KEuHfNbO6 (F-43m)

This crystal was derived from NaEuHfWO6 (F-43m) by replacing Na by K, then replacing W by Nb.

How was it computed?
PBEsol: plane-wave DFT (our DFT code), gave the structure
HSE06: hybrid DFT (our DFT code), at the PBEsol geometry
PBE+U: plane-wave DFT (VASP; U = 6 eV on Eu f), at the PBEsol geometry

Computing times, on virtual CPUs of a shared Intel Xeon (Granite Rapids) server
Method | k-points | One run
PBEsol (our DFT code) | 7×7×7 | 80 s on 2 CPUs
PBE+U (VASP) | 7×7×7 | not given
LAK (VASP) | 7×7×7 | not given
HSE06 (our DFT code) | 4×4×4 | 1.8 min on 4 CPUs
One run is the wall time to compute the 10-atom cell from scratch, at fixed geometry with those k-points, plus any analysis of its bands, orbitals and charges, which differs between methods.

A machine-learned potential finds that this structure, once disturbed, distorts and gains at least 12 meV per atom. PBEsol: Without U the 4f levels lie too near the Fermi level. HSE06: An open 4f shell can settle in one of several states, which need not be the lowest. PBE+U: An open 4f shell can settle in one of several states. Bulk KEuHfNbO6 was computed with parallel spins. At its relaxed geometry under PBEsol, the lower of two antiparallel starts ends within 15 meV per magnetic atom, so the true order is left open.

What does the calculation predict?
Method | Band gap (eV) | Formation energy (eV/atom) | Spin moment per atom (μB) | Volume per atom (Å³)
PBEsol | 0.00 | −2.986 | 0.70 | 13.22
HSE06 | 1.57 | n/a | 0.70 | n/a
PBE+U | 1.01 | n/a | 0.70 | n/a

It has no band gap in PBEsol.

What is known of its stability?
At 0 K, the machine-learned potential PET-OMat-S finds it unstable, with imaginary vibration at the zone centre (down to 128i cm⁻¹).

Where are the atoms?
The crystal is cubic (F-43m). Its primitive cell in extended XYZ format, in Å:
10
Lattice="0 4.043 4.043 4.043 0 4.043 4.043 4.043 0" pbc="T T T"
O 2.061 4.043 4.043
O 6.025 4.043 4.043
O 4.043 2.061 4.043
O 4.043 6.025 4.043
O 4.043 4.043 2.061
O 4.043 4.043 6.025
K 2.022 2.022 2.022
Eu 6.065 6.065 6.065
Hf 0 0 0
Nb 4.043 4.043 4.043